Relaxed structures: Hf2SSe3

One point defect at a time was put into strained Hf2SSe3: Se-on-S antisite; S interstitial. The perfect cell has 24 atoms. Its lattice was held, and the atoms relaxed.

Hf2SSe3 (P3m1), under -2% of biaxial strain in the (0001) plane, relaxed in PBE+D3(BJ) (VASP):
{"group": "P3m1", "cell": {"a": 3.612, "c": 12.096}, "sites": [["Hf", "1b", "1/3", "2/3", 0.5021], ["Hf", "1b", "1/3", "2/3", 0.9918], ["S", "1a", 0, 0, 0.8739], ["Se", "1a", 0, 0, 0.3673], ["Se", "1c", "2/3", "1/3", 0.1281], ["Se", "1c", "2/3", "1/3", 0.6368]]}

Hf2SSe3 (P3m1), under -2% of biaxial strain in the (0001) plane, relaxed in vdW-DF-cx (SIESTA):
{"group": "P3m1", "cell": {"a": 3.612, "c": 12.102}, "sites": [["Hf", "1b", "1/3", "2/3", 0.5021], ["Hf", "1b", "1/3", "2/3", 0.9917], ["S", "1a", 0, 0, 0.8738], ["Se", "1a", 0, 0, 0.3678], ["Se", "1c", "2/3", "1/3", 0.1278], ["Se", "1c", "2/3", "1/3", 0.6367]]}

A neutral Se-on-S antisite in Hf2SSe3 (P3m1), under -2% of biaxial strain in the (0001) plane, 24-atom cell, relaxed in PBE+D3(BJ) (VASP):
{"group": "P3m1", "cell": {"a": 7.225, "c": 12.096}, "sites": [["Hf", "1c", "2/3", "1/3", 0.0067], ["Hf", "1c", "2/3", "1/3", 0.5002], ["Hf", "3d", 0.1667, 0.3333, 0.4983], ["Hf", "3d", 0.1679, 0.3358, 0.0056], ["S", "3d", 0.5002, 0.0004, 0.124], ["Se", "1a", 0, 0, 0.1392], ["Se", "1a", 0, 0, 0.6327], ["Se", "1b", "1/3", "2/3", 0.3631], ["Se", "1b", "1/3", "2/3", 0.8692], ["Se", "3d", 0.0012, 0.5006, 0.6336], ["Se", "3d", 0.3326, 0.1663, 0.8703], ["Se", "3d", 0.3351, 0.1676, 0.3645]]}

A neutral Se-on-S antisite in Hf2SSe3 (P3m1), under -2% of biaxial strain in the (0001) plane, 24-atom cell, relaxed in vdW-DF-cx (SIESTA):
{"group": "P3m1", "cell": {"a": 7.225, "c": 12.102}, "sites": [["Hf", "1c", "2/3", "1/3", 0.007], ["Hf", "1c", "2/3", "1/3", 0.5001], ["Hf", "3d", 0.1666, 0.3333, 0.4983], ["Hf", "3d", 0.1681, 0.3361, 0.0055], ["S", "3d", 0.5001, 0.0002, 0.1242], ["Se", "1a", 0, 0, 0.1387], ["Se", "1a", 0, 0, 0.6324], ["Se", "1b", "1/3", "2/3", 0.3632], ["Se", "1b", "1/3", "2/3", 0.8693], ["Se", "3d", 0.0011, 0.5006, 0.6333], ["Se", "3d", 0.3328, 0.1664, 0.8706], ["Se", "3d", 0.3349, 0.1675, 0.3646]]}

A neutral S interstitial in Hf2SSe3 (P3m1), under -2% of biaxial strain in the (0001) plane, 24-atom cell, relaxed in PBE+D3(BJ) (VASP):
25
Lattice="-3.6124 6.2569 0 -3.6124 -6.2569 0 0 0 12.0957" pbc="T T T"
Hf -2.082 -0.882 0.268
S -1.916 3.195 1.324
S -3.629 -6.179 1.405
S -1.882 -3.152 1.405
S -4.11 -0.893 1.815
S -3.08 0.886 1.817
Se -3.51 4.13 4.423
Se -3.498 -2.209 4.506
Se -5.298 0.987 4.454
Se -1.655 0.986 4.509
Hf -3.518 -4.211 6.144
Hf -5.307 -1.11 6.069
Hf -1.658 -1.115 6.076
Hf -3.518 1.989 6.068
Se -5.304 -3.18 7.723
Se -7.122 -0.107 7.711
Se -3.518 -0.042 7.687
Se -5.289 3.07 7.71
Se -5.509 1.095 10.408
Se -3.866 4.317 10.411
Se -3.656 -1.986 10.47
Se -1.916 1.03 10.47
Hf -5.645 -1.033 11.916
Hf -3.736 2.275 11.919
Hf -3.703 -4.119 12.06

A neutral S interstitial in Hf2SSe3 (P3m1), under -2% of biaxial strain in the (0001) plane, 24-atom cell, relaxed in vdW-DF-cx (SIESTA):
25
Lattice="-3.6124 6.2569 0 -3.6124 -6.2569 0 0 0 12.1016" pbc="T T T"
Hf -2.092 -0.877 0.279
S -1.924 3.199 1.325
S -3.632 -6.179 1.408
S -1.885 -3.151 1.408
S -4.13 -0.902 1.817
S -3.084 0.904 1.819
Se -3.501 4.124 4.426
Se -3.487 -2.21 4.512
Se -5.292 0.983 4.456
Se -1.646 0.98 4.515
Hf -3.508 -4.218 6.146
Hf -5.301 -1.113 6.071
Hf -1.654 -1.118 6.081
Hf -3.509 1.988 6.071
Se -5.299 -3.182 7.721
Se -7.113 -0.105 7.71
Se -3.51 -0.046 7.687
Se -5.283 3.066 7.71
Se -5.517 1.099 10.412
Se -3.87 4.318 10.413
Se -3.66 -1.986 10.48
Se -1.918 1.033 10.48
Hf -5.652 -1.027 11.914
Hf -3.745 2.277 11.917
Hf -3.712 -4.115 12.071
